Relaxed structures: NbNi2Zn3

In NbNi2Zn3, every Nb atom was replaced by Ti, V, Ta or W. Each began in the structure of NbNi2Zn3, and the atoms and the lattice relaxed within its symmetry.

NbNi2Zn3 (P4/mmm), relaxed in r2SCAN:
{"group": "P4/mmm", "cell": {"a": 2.822, "c": 9.792}, "sites": [["Nb", "1a", 0, 0, 0], ["Ni", "2g", 0, 0, 0.3521], ["Zn", "1d", 0.5, 0.5, 0.5], ["Zn", "2h", 0.5, 0.5, 0.2016]]}

NbNi2Zn3 (P4/mmm), relaxed in PBEsol:
{"group": "P4/mmm", "cell": {"a": 2.785, "c": 9.925}, "sites": [["Nb", "1a", 0, 0, 0], ["Ni", "2g", 0, 0, 0.3506], ["Zn", "1d", 0.5, 0.5, 0.5], ["Zn", "2h", 0.5, 0.5, 0.1996]]}

NbNi2Zn3 (P4/mmm), relaxed in r2SCAN+rVV10:
{"group": "P4/mmm", "cell": {"a": 2.834, "c": 9.598}, "sites": [["Nb", "1a", 0, 0, 0], ["Ni", "2g", 0, 0, 0.3526], ["Zn", "1d", 0.5, 0.5, 0.5], ["Zn", "2h", 0.5, 0.5, 0.2024]]}

TiNi2Zn3 (P4/mmm), relaxed in PBEsol:
{"group": "P4/mmm", "cell": {"a": 2.735, "c": 10.092}, "sites": [["Ni", "2g", 0, 0, 0.3474], ["Ti", "1a", 0, 0, 0], ["Zn", "1d", 0.5, 0.5, 0.5], ["Zn", "2h", 0.5, 0.5, 0.1942]]}

TiNi2Zn3 (P4/mmm), relaxed in r2SCAN+rVV10:
{"group": "P4/mmm", "cell": {"a": 2.757, "c": 9.964}, "sites": [["Ni", "2g", 0, 0, 0.3488], ["Ti", "1a", 0, 0, 0], ["Zn", "1d", 0.5, 0.5, 0.5], ["Zn", "2h", 0.5, 0.5, 0.1961]]}

VNi2Zn3 (P4/mmm), relaxed in PBEsol:
{"group": "P4/mmm", "cell": {"a": 2.644, "c": 10.323}, "sites": [["Ni", "2g", 0, 0, 0.3429], ["V", "1a", 0, 0, 0], ["Zn", "1d", 0.5, 0.5, 0.5], ["Zn", "2h", 0.5, 0.5, 0.1852]]}

VNi2Zn3 (P4/mmm), relaxed in r2SCAN+rVV10:
{"group": "P4/mmm", "cell": {"a": 2.657, "c": 10.234}, "sites": [["Ni", "2g", 0, 0, 0.3436], ["V", "1a", 0, 0, 0], ["Zn", "1d", 0.5, 0.5, 0.5], ["Zn", "2h", 0.5, 0.5, 0.1865]]}

TaNi2Zn3 (P4/mmm), relaxed in PBEsol:
{"group": "P4/mmm", "cell": {"a": 2.807, "c": 9.753}, "sites": [["Ni", "2g", 0, 0, 0.351], ["Ta", "1a", 0, 0, 0], ["Zn", "1d", 0.5, 0.5, 0.5], ["Zn", "2h", 0.5, 0.5, 0.1998]]}

TaNi2Zn3 (P4/mmm), relaxed in r2SCAN+rVV10:
{"group": "P4/mmm", "cell": {"a": 2.853, "c": 9.435}, "sites": [["Ni", "2g", 0, 0, 0.3522], ["Ta", "1a", 0, 0, 0], ["Zn", "1d", 0.5, 0.5, 0.5], ["Zn", "2h", 0.5, 0.5, 0.2021]]}

WNi2Zn3 (P4/mmm), relaxed in PBEsol:
{"group": "P4/mmm", "cell": {"a": 2.658, "c": 10.619}, "sites": [["Ni", "2g", 0, 0, 0.349], ["W", "1a", 0, 0, 0], ["Zn", "1d", 0.5, 0.5, 0.5], ["Zn", "2h", 0.5, 0.5, 0.1934]]}

WNi2Zn3 (P4/mmm), relaxed in r2SCAN+rVV10:
{"group": "P4/mmm", "cell": {"a": 2.661, "c": 10.583}, "sites": [["Ni", "2g", 0, 0, 0.3498], ["W", "1a", 0, 0, 0], ["Zn", "1d", 0.5, 0.5, 0.5], ["Zn", "2h", 0.5, 0.5, 0.1945]]}

VNi2Zn3 (P4/mmm), held on the lattice of NbNi2Zn3, relaxed in r2SCAN:
{"group": "P4/mmm", "cell": {"a": 2.825, "c": 9.771}, "sites": [["Ni", "2g", 0, 0, 0.3454], ["V", "1a", 0, 0, 0], ["Zn", "1d", 0.5, 0.5, 0.5], ["Zn", "2h", 0.5, 0.5, 0.1882]]}

VNi2Zn3 (P4/mmm), held on the lattice of NbNi2Zn3, relaxed in PBEsol:
{"group": "P4/mmm", "cell": {"a": 2.785, "c": 9.925}, "sites": [["Ni", "2g", 0, 0, 0.3441], ["V", "1a", 0, 0, 0], ["Zn", "1d", 0.5, 0.5, 0.5], ["Zn", "2h", 0.5, 0.5, 0.1869]]}

VNi2Zn3 (P4/mmm), held on the lattice of NbNi2Zn3, relaxed in r2SCAN+rVV10:
{"group": "P4/mmm", "cell": {"a": 2.835, "c": 9.59}, "sites": [["Ni", "2g", 0, 0, 0.3459], ["V", "1a", 0, 0, 0], ["Zn", "1d", 0.5, 0.5, 0.5], ["Zn", "2h", 0.5, 0.5, 0.1886]]}
